Monoclinic Na3LiB2F10 from first principles

Na3LiB2F10 was derived from Li2BF5 (I41/amd) by replacing 75% of the Li by Na in an ordered pattern.

How was it computed?
We optimised the atoms and lattice with plane-wave r2SCAN in our DFT code, keeping the symmetry. We then ran G0W0@r2SCAN (VASP) on the result. For comparison we relaxed it with PBEsol (our DFT code).

Computing times, on virtual CPUs of a shared AMD EPYC server
Method | k-points | One run
r2SCAN (our DFT code) | 6×6×6 | 85 s on 1 CPU
PBEsol (our DFT code) | 6×6×6 | 81 s on 1 CPU
r2SCAN+D3(BJ) (our DFT code) | 6×6×6 | 70 s on 1 CPU
MGGAC (VASP) | 6×6×6 | not given
HSE06 (our DFT code) | 3×3×3 | 66 s on 1 CPU
DSH (our DFT code) | 3×3×3 | 85 s on 1 CPU
G0W0@r2SCAN (VASP) | 3×3×3 | not given
evGW0@r2SCAN (VASP) | 2×2×2 | not given
G0W0+BSE (VASP) | 4×4×4 | not given
One run is the wall time to compute the 16-atom cell from scratch, at fixed geometry with those k-points, plus any analysis of its bands, orbitals and charges, which differs between methods. One run of DSH (our DFT code) leaves out the run for its permittivity. The time of a method with +BSE in its name includes its semilocal bands and screening, but not the run whose gap it borrows.

A machine-learned potential finds that this structure, once disturbed, distorts and gains at least 5 meV per atom. The G0W0@r2SCAN gap is rough, as its basis and k-mesh aren't fully converged.

Where are the atoms?
data_Na3LiB2F10
_symmetry_space_group_name_H-M 'C2/m'
_symmetry_Int_Tables_number 12
_cell_length_a 13.208
_cell_length_b 5.768
_cell_length_c 5.602
_cell_angle_alpha 90
_cell_angle_beta 112.03
_cell_angle_gamma 90
loop_
_atom_site_label
_atom_site_fract_x
_atom_site_fract_y
_atom_site_fract_z
Na1 0 0 0
Na2 0.25 0.25 0.5
Li1 0 0 0.5
B1 0.3753 0 0.1195
F1 0.1155 0 0.4028
F2 0.2962 0 0.2319
F3 0.4391 0.2 0.1962
F4 0.6768 0 0.1505

What does the calculation predict?
Property | r2SCAN | G0W0@r2SCAN | PBEsol
Band gap (eV) | 7.67 | 11.67 | 6.83
Formation energy (eV/atom) | −3.097 | n/a | −2.896
Volume per atom (Å³) | 12.36 | n/a | 12.76
Bulk modulus (GPa) | n/a | n/a | 28
Harmonic-mean electron mass (m_e) | 0.652 | n/a | 0.655

In r2SCAN the gap is nearly direct; the valence edge is mainly F p; the conduction edge is mainly Na s and F s. The self-consistent evGW0@r2SCAN in the program VASP gives a band gap of 12.27 eV. Excitons were added by the Bethe-Salpeter equation (G0W0+BSE, in VASP), on PBEsol bands moved rigidly to the gap of G0W0@r2SCAN. In tests, such excitons' binding energies lay up to 35% above those of published calculations. The ions are held still. In a polar crystal their screening weakens the real binding, at times severalfold if it is well under 1 eV. The equation's k-mesh and limited bands can put its refractive index 5% off, or 10% near the absorption edge. Too narrow a borrowed gap puts the excitons too low by as much, and an index too high. In G0W0+BSE, the lowest direct exciton's binding energy is 2.27 eV, the lowest bright exciton's energy is 9.42 eV and the mean refractive index at 589 nm is 1.30. The binding energy counts from the smallest direct gap, and that exciton is bright.

What is known of its stability?
At 0 K, r2SCAN finds it unstable, with imaginary vibration at the zone centre (down to 135i cm⁻¹).